Relaxed structures: Pb3ZrTi2O9

Biaxial strain was applied to Pb3ZrTi2O9 in the (010) plane. Positive strain is tensile. Indices refer to the conventional cell of the ordered crystal (Pmm2). On the tetragonal axes of the simpler crystal in which Ti and Zr aren't told apart, (010) is of the type {100}. The atoms and the rest of the lattice relaxed, so that the only stress is the imposed one.

Pb3ZrTi2O9 (Pmm2), relaxed in vdW-DF-C09 (SIESTA):
{"group": "Pmm2", "cell": {"a": 3.998, "b": 11.873, "c": 4.17}, "sites": [["O", "1a", 0, 0, 0.4842], ["O", "1c", 0.5, 0, 0.0344], ["O", "1d", 0.5, 0.5, 0.4977], ["O", "2g", 0, 0.3377, 0.5085], ["O", "2h", 0.5, 0.1773, 0.5013], ["O", "2h", 0.5, 0.3376, 0.0082], ["Pb", "1b", 0, 0.5, 0.1027], ["Pb", "2g", 0, 0.1762, 0.1016], ["Ti", "2h", 0.5, 0.3379, 0.5766], ["Zr", "1c", 0.5, 0, 0.5592]]}

Pb3ZrTi2O9 (Pmm2), +1% biaxial strain in the (010) plane, relaxed in r2SCAN (VASP):
{"group": "Pmm2", "cell": {"a": 4.019, "b": 11.747, "c": 4.364}, "sites": [["O", "1a", 0, 0, 0.4807], ["O", "1c", 0.5, 0, 0.0249], ["O", "1d", 0.5, 0.5, 0.4818], ["O", "2g", 0, 0.3374, 0.4952], ["O", "2h", 0.5, 0.177, 0.486], ["O", "2h", 0.5, 0.337, 0.9863], ["Pb", "1b", 0, 0.5, 0.1357], ["Pb", "2g", 0, 0.175, 0.1346], ["Ti", "2h", 0.5, 0.3377, 0.5841], ["Zr", "1c", 0.5, 0, 0.5751]]}

Pb3ZrTi2O9 (Pmm2), +1% biaxial strain in the (010) plane, relaxed in LDA (VASP):
{"group": "Pmm2", "cell": {"a": 3.977, "b": 11.635, "c": 4.23}, "sites": [["O", "1a", 0, 0, 0.4777], ["O", "1c", 0.5, 0, 0.0328], ["O", "1d", 0.5, 0.5, 0.4837], ["O", "2g", 0, 0.3377, 0.4994], ["O", "2h", 0.5, 0.1772, 0.4875], ["O", "2h", 0.5, 0.3374, 0.9974], ["Pb", "1b", 0, 0.5, 0.1262], ["Pb", "2g", 0, 0.1756, 0.1256], ["Ti", "2h", 0.5, 0.338, 0.5808], ["Zr", "1c", 0.5, 0, 0.5686]]}

Pb3ZrTi2O9 (Pmm2), +1% biaxial strain in the (010) plane, relaxed in vdW-DF-C09 (SIESTA):
{"group": "Pmm2", "cell": {"a": 4.039, "b": 11.796, "c": 4.212}, "sites": [["O", "1a", 0, 0, 0.4887], ["O", "1c", 0.5, 0, 0.0327], ["O", "1d", 0.5, 0.5, 0.4928], ["O", "2g", 0, 0.3376, 0.5081], ["O", "2h", 0.5, 0.1774, 0.4964], ["O", "2h", 0.5, 0.3375, 0.0039], ["Pb", "1b", 0, 0.5, 0.1089], ["Pb", "2g", 0, 0.176, 0.1066], ["Ti", "2h", 0.5, 0.3379, 0.5787], ["Zr", "1c", 0.5, 0, 0.56]]}

Pb3ZrTi2O9 (Pmm2), +2% biaxial strain in the (010) plane, relaxed in r2SCAN (VASP):
{"group": "Pmm2", "cell": {"a": 4.059, "b": 11.667, "c": 4.407}, "sites": [["O", "1a", 0, 0, 0.4841], ["O", "1c", 0.5, 0, 0.0219], ["O", "1d", 0.5, 0.5, 0.4781], ["O", "2g", 0, 0.3374, 0.4958], ["O", "2h", 0.5, 0.177, 0.4823], ["O", "2h", 0.5, 0.3369, 0.9824], ["Pb", "1b", 0, 0.5, 0.14], ["Pb", "2g", 0, 0.1748, 0.1388], ["Ti", "2h", 0.5, 0.3378, 0.5854], ["Zr", "1c", 0.5, 0, 0.5773]]}

Pb3ZrTi2O9 (Pmm2), +2% biaxial strain in the (010) plane, relaxed in LDA (VASP):
{"group": "Pmm2", "cell": {"a": 4.017, "b": 11.555, "c": 4.272}, "sites": [["O", "1a", 0, 0, 0.4821], ["O", "1c", 0.5, 0, 0.0306], ["O", "1d", 0.5, 0.5, 0.4792], ["O", "2g", 0, 0.3376, 0.4998], ["O", "2h", 0.5, 0.1773, 0.4832], ["O", "2h", 0.5, 0.3374, 0.9933], ["Pb", "1b", 0, 0.5, 0.1308], ["Pb", "2g", 0, 0.1754, 0.1299], ["Ti", "2h", 0.5, 0.338, 0.5824], ["Zr", "1c", 0.5, 0, 0.5706]]}

Pb3ZrTi2O9 (Pmm2), +2% biaxial strain in the (010) plane, relaxed in vdW-DF-C09 (SIESTA):
{"group": "Pmm2", "cell": {"a": 4.079, "b": 11.716, "c": 4.253}, "sites": [["O", "1a", 0, 0, 0.4927], ["O", "1c", 0.5, 0, 0.0316], ["O", "1d", 0.5, 0.5, 0.4876], ["O", "2g", 0, 0.3376, 0.5075], ["O", "2h", 0.5, 0.1774, 0.4916], ["O", "2h", 0.5, 0.3375, 0.9994], ["Pb", "1b", 0, 0.5, 0.1142], ["Pb", "2g", 0, 0.1757, 0.1119], ["Ti", "2h", 0.5, 0.3379, 0.5804], ["Zr", "1c", 0.5, 0, 0.5628]]}

Pb3ZrTi2O9 (Pmm2), +3% biaxial strain in the (010) plane, relaxed in r2SCAN (VASP) (doubtful):
{"group": "Pmm2", "cell": {"a": 4.098, "b": 11.588, "c": 4.45}, "sites": [["O", "1a", 0, 0, 0.4872], ["O", "1c", 0.5, 0, 0.0186], ["O", "1d", 0.5, 0.5, 0.4745], ["O", "2g", 0, 0.3374, 0.4964], ["O", "2h", 0.5, 0.177, 0.4786], ["O", "2h", 0.5, 0.3369, 0.9785], ["Pb", "1b", 0, 0.5, 0.1442], ["Pb", "2g", 0, 0.1747, 0.1431], ["Ti", "2h", 0.5, 0.3378, 0.5866], ["Zr", "1c", 0.5, 0, 0.5796]]}

Pb3ZrTi2O9 (Pmm2), +3% biaxial strain in the (010) plane, relaxed in LDA (VASP):
{"group": "Pmm2", "cell": {"a": 4.056, "b": 11.476, "c": 4.314}, "sites": [["O", "1a", 0, 0, 0.4861], ["O", "1c", 0.5, 0, 0.0282], ["O", "1d", 0.5, 0.5, 0.475], ["O", "2g", 0, 0.3376, 0.5002], ["O", "2h", 0.5, 0.1773, 0.479], ["O", "2h", 0.5, 0.3373, 0.9892], ["Pb", "1b", 0, 0.5, 0.1353], ["Pb", "2g", 0, 0.1752, 0.1343], ["Ti", "2h", 0.5, 0.338, 0.5838], ["Zr", "1c", 0.5, 0, 0.5728]]}

Pb3ZrTi2O9 (Pmm2), +3% biaxial strain in the (010) plane, relaxed in vdW-DF-C09 (SIESTA):
{"group": "Pmm2", "cell": {"a": 4.119, "b": 11.639, "c": 4.295}, "sites": [["O", "1a", 0, 0, 0.4953], ["O", "1c", 0.5, 0, 0.0294], ["O", "1d", 0.5, 0.5, 0.4829], ["O", "2g", 0, 0.3376, 0.5075], ["O", "2h", 0.5, 0.1774, 0.4871], ["O", "2h", 0.5, 0.3375, 0.9953], ["Pb", "1b", 0, 0.5, 0.1194], ["Pb", "2g", 0, 0.1755, 0.1172], ["Ti", "2h", 0.5, 0.338, 0.5823], ["Zr", "1c", 0.5, 0, 0.5651]]}

Pb3ZrTi2O9 (Pmm2), +3% biaxial strain in the (010) plane, other dimensions held, relaxed in r2SCAN (VASP):
{"group": "Pmm2", "cell": {"a": 4.098, "b": 11.83, "c": 4.45}, "sites": [["O", "1a", 0, 0, 0.4845], ["O", "1c", 0.5, 0, 0.0157], ["O", "1d", 0.5, 0.5, 0.4786], ["O", "2g", 0, 0.3374, 0.4924], ["O", "2h", 0.5, 0.1769, 0.4828], ["O", "2h", 0.5, 0.3368, 0.9753], ["Pb", "1b", 0, 0.5, 0.1492], ["Pb", "2g", 0, 0.1748, 0.1478], ["Ti", "2h", 0.5, 0.3376, 0.5844], ["Zr", "1c", 0.5, 0, 0.5772]]}

Pb3ZrTi2O9 (Pmm2), +3% biaxial strain in the (010) plane, other dimensions held, relaxed in LDA (VASP):
{"group": "Pmm2", "cell": {"a": 4.056, "b": 11.717, "c": 4.314}, "sites": [["O", "1a", 0, 0, 0.4827], ["O", "1c", 0.5, 0, 0.0251], ["O", "1d", 0.5, 0.5, 0.4799], ["O", "2g", 0, 0.3376, 0.4959], ["O", "2h", 0.5, 0.1772, 0.4838], ["O", "2h", 0.5, 0.3372, 0.9862], ["Pb", "1b", 0, 0.5, 0.1405], ["Pb", "2g", 0, 0.1754, 0.1389], ["Ti", "2h", 0.5, 0.3379, 0.5816], ["Zr", "1c", 0.5, 0, 0.5696]]}

Pb3ZrTi2O9 (Pmm2), +3% biaxial strain in the (010) plane, other dimensions held, relaxed in vdW-DF-C09 (SIESTA):
{"group": "Pmm2", "cell": {"a": 4.119, "b": 11.875, "c": 4.295}, "sites": [["O", "1a", 0, 0, 0.492], ["O", "1c", 0.5, 0, 0.0273], ["O", "1d", 0.5, 0.5, 0.4874], ["O", "2g", 0, 0.3375, 0.5029], ["O", "2h", 0.5, 0.1773, 0.4912], ["O", "2h", 0.5, 0.3374, 0.9924], ["Pb", "1b", 0, 0.5, 0.1245], ["Pb", "2g", 0, 0.1757, 0.1214], ["Ti", "2h", 0.5, 0.3378, 0.5804], ["Zr", "1c", 0.5, 0, 0.5628]]}
